Relaxed structures: TiCu

One point defect at a time was put into TiCu: Ti vacancy; Ti-on-Cu antisite. The perfect cell has 32 atoms. Its lattice was held, and the atoms relaxed.

A neutral Ti vacancy in TiCu (P4/nmm), 32-atom cell, relaxed in PBE (VASP) (doubtful: the result may have an error that comes from the set-up or the analysis):
{"group": "I4mm", "cell": {"a": 8.833, "c": 11.852}, "sites": [["Cu", "2a", 0, 0, 0.0642], ["Cu", "2a", 0, 0, 0.5701], ["Cu", "4b", 0, 0.5, 0.0708], ["Cu", "8c", 0.2492, 0.2492, 0.0695], ["Cu", "8d", 0, 0.2277, 0.1908], ["Cu", "8d", 0, 0.2478, 0.6763], ["Ti", "2a", 0, 0, 0.8066], ["Ti", "4b", 0, 0.5, 0.3015], ["Ti", "8c", 0.2437, 0.2437, 0.8012], ["Ti", "8d", 0, 0.2433, 0.4404], ["Ti", "8d", 0, 0.2522, 0.9497]]}

A neutral Ti-on-Cu antisite in TiCu (P4/nmm), 32-atom cell, relaxed in PBE (VASP) (doubtful: the result may have an error that comes from the set-up or the analysis):
{"group": "I4mm", "cell": {"a": 8.833, "c": 11.852}, "sites": [["Cu", "2a", 0, 0, 0.0727], ["Cu", "4b", 0, 0.5, 0.0726], ["Cu", "8c", 0.2487, 0.2487, 0.5691], ["Cu", "8d", 0, 0.2481, 0.1822], ["Cu", "8d", 0, 0.2513, 0.6802], ["Ti", "2a", 0, 0, 0.3096], ["Ti", "2a", 0, 0, 0.5533], ["Ti", "2a", 0, 0, 0.8068], ["Ti", "4b", 0, 0.5, 0.3032], ["Ti", "8c", 0.2462, 0.2462, 0.8016], ["Ti", "8d", 0, 0.2484, 0.9484], ["Ti", "8d", 0, 0.2613, 0.4449]]}
